Relaxed structures: YTaO4

In YTaO4, every Y atom was replaced by Al or Sc. Each began in the structure of YTaO4, and the atoms and the lattice relaxed within its symmetry.

AlTaO4 (I-4m2), relaxed in PBE (GPAW):
{"group": "I-4m2", "cell": {"a": 3.845, "c": 9.591}, "sites": [["Al", "2c", 0, 0.5, 0.25], ["O", "4e", 0, 0, 0.2093], ["O", "4f", 0, 0.5, 0.0471], ["Ta", "2a", 0, 0, 0]]}

ScTaO4 (I-4m2), held on the lattice of YTaO4, relaxed in PBE (GPAW):
{"group": "I-4m2", "cell": {"a": 4.018, "c": 11.109}, "sites": [["O", "4e", 0, 0, 0.1833], ["O", "4f", 0, 0.5, 0.033], ["Sc", "2c", 0, 0.5, 0.25], ["Ta", "2a", 0, 0, 0]]}
